Computed properties of Cs3NaLa2Ru2O12 (P-4m2)

Cs3NaLa2Ru2O12 was modelled from K2LaRuO6 (Fm-3m) by replacing K by Cs, then replacing 25% of the Cs by Na in an ordered pattern.

Method
The geometry is from r2SCAN (VASP, 520 eV cutoff) under symmetry constraints. Values from PBEsol (VASP) and the machine-learned potential SevenNet-l3i5 follow a separate relaxation.

Computing times, on virtual CPUs of a shared Intel Xeon server
Method | k-points | One run
r2SCAN (VASP) | 5×5×4 | not given
PBEsol (VASP) | 5×5×4 | not given
SevenNet-l3i5 | n/a | 1.6 s on 1 CPU
PBEsol+DMFT (w2dynamics) | 6×6×4 | 25 min on 8 CPUs
One run is the wall time to compute the 20-atom cell from scratch, at fixed geometry with those k-points, plus any analysis of its bands, orbitals and charges, which differs between methods. DMFT's k-points and times are for primitive cells, which can have fewer atoms, and one run covers its bands and all the iterations of its loop.

The density of states is a broadened average over interpolated bands, and can be 20% or more from the value at the Fermi level itself.

Structure
The crystal is tetragonal (P-4m2). Its primitive cell in POSCAR format:
Cs3NaLa2Ru2O12
1.0
4.3009 0 4.3009
4.3009 0 -4.3009
0 8.6161 0
O Na Cs Ru La
12 1 3 2 2
Direct
0.7779 0.7824 0.4922
0.2824 0.2779 0.0078
0.2221 0.2176 0.4922
0.7176 0.7221 0.0078
0 0 0.2752
0.5 0.5 0.7868
0 0 0.7132
0.5 0.5 0.2248
0.7779 0.2176 0.4922
0.2824 0.7221 0.0078
0.2221 0.7824 0.4922
0.7176 0.2779 0.0078
0.5 0 0.25
0 0.5 0.75
0.5 0 0.75
0 0.5 0.25
0 0 0.4944
0.5 0.5 0.0056
0 0 0.0032
0.5 0.5 0.4968

Properties
Property | r2SCAN | PBEsol | SevenNet-l3i5
Formation energy (eV/atom) | −1.859 | −1.783 | −1.603
Volume per atom (Å³) | 15.94 | 15.59 | 16.74
Density of states within 0.4 eV of E_F (states/eV per atom) | 0.54 | 0.50 | n/a

It has no band gap in r2SCAN, and the states at the Fermi level are mainly Ru d and O p. Dynamical mean-field theory (PBEsol+DMFT in w2dynamics; U = 4.8 eV and J = 0.62 eV on Ru d; a static U of 8 eV on O p; no 4f states) describes the paramagnet at 600 K. Such results depend on U and J, and some true Mott insulators stay metals. The paramagnet is a Fermi liquid. It has a mass enhancement of 1.3 and no large unscreened d moment.

Stability
At 0 K, SevenNet-l3i5 finds it unstable, with imaginary vibration at the zone centre (down to 103i cm⁻¹).